Relaxed structures: CeO2

The crystal structure of CeO2 was changed from fluorite to rutile or anatase. The composition was held, and the atoms and the lattice relaxed within each structure's symmetry.

CeO2 (I41/amd), relaxed in PBE (VASP):
{"group": "I4_1/amd", "origin": 2, "cell": {"a": 4.312, "c": 11.765}, "sites": [["Ce", "4a", 0, 0.25, 0.875], ["O", "8e", 0, 0.25, 0.0713]]}
